In3Cu2Co2Sb3 (P3m1)

The starting structure is that of Pt2Si3 (P6_3/mmc), with Si replaced by equal parts of In and Sb and Pt replaced by equal parts of Co and Cu in one ordered arrangement.

Structure relaxed by r2SCAN in our DFT code. Relaxed separately: the hybrid HSE06 (our DFT code), PBEsol (our DFT code) and the machine-learned potential PET-OMat-S.

Computing times, on virtual CPUs of a shared AMD EPYC server
Method | k-points | One run
r2SCAN (our DFT code) | 8×8×2 | 59 s on 1 CPU
PBEsol (our DFT code) | 8×8×2 | 42 s on 1 CPU
SCAN (VASP) | 8×8×2 | not given
HSE06 (our DFT code) | 8×8×2 | 80 s on 6 CPUs
HSEsol (our DFT code) | 8×8×2 | 63 s on 6 CPUs
PET-OMat-S | n/a | under 1 s on 1 CPU
PBEsol+DMFT (w2dynamics) | 10×10×4 | not given
One run is the wall time to compute the 10-atom cell from scratch, at fixed geometry with those k-points, plus any analysis of its bands, orbitals and charges, which differs between methods. DMFT's k-points and times are for primitive cells, which can have fewer atoms, and one run covers its bands and all the iterations of its loop.

The properties listed below are for a state with no moment on Co. HSE06 tends to make a metal's bands too wide and its moments too large, so a GGA is often nearer to measurement. The density of states is a broadened average over interpolated bands, and can be 20% or more from the value at the Fermi level itself.

data_In3Cu2Co2Sb3
_symmetry_space_group_name_H-M 'P3m1'
_symmetry_Int_Tables_number 156
_cell_length_a 4.158
_cell_length_b 4.158
_cell_length_c 12.895
_cell_angle_alpha 90
_cell_angle_beta 90
_cell_angle_gamma 120
loop_
_atom_site_label
_atom_site_fract_x
_atom_site_fract_y
_atom_site_fract_z
Co1 0.6667 0.3333 0.6559
Co2 0.3333 0.6667 0.1503
Cu1 0.3333 0.6667 0.3465
Cu2 0.6667 0.3333 0.8466
In1 0.3333 0.6667 0.5715
In2 0.6667 0.3333 0.441
In3 0.3333 0.6667 0.9334
Sb1 0.6667 0.3333 0.076
Sb2 0 0 0.2489
Sb3 0 0 0.7299

Property | r2SCAN | HSE06 | PBEsol | PET-OMat-S
Formation energy (eV/atom) | 0.042 | 0.078 | −0.010 | 0.013
Volume per atom (Å³) | 19.30 | 19.35 | 18.93 | 19.94
Bulk modulus (GPa) | 89 | 84 | 93 | 73
Density of states at E_F (states/eV per atom) | 0.45 | 0.34 | 0.48 | n/a
Shear modulus (GPa) | 36 | n/a | 36 | 28
Debye temperature from elasticity (K) | 261 | n/a | 260 | 231
Highest phonon at Γ (cm⁻¹) | n/a | 228 | 231 | 207

It has no band gap in r2SCAN. It has none in HSE06 or HSEsol either. Dynamical mean-field theory (PBEsol+DMFT in w2dynamics; U = 7.3 eV and J = 0.88 eV on Co d; a static U of 2 eV on Sb p) describes the paramagnet at 600 K. Such results depend on U and J, and some true Mott insulators stay metals. The paramagnet is a Fermi liquid. It has a mass enhancement of 1.2 and no large unscreened d moment.

At 0 K, PBEsol finds no imaginary vibration at the zone centre. In r2SCAN it is unstable against its elements.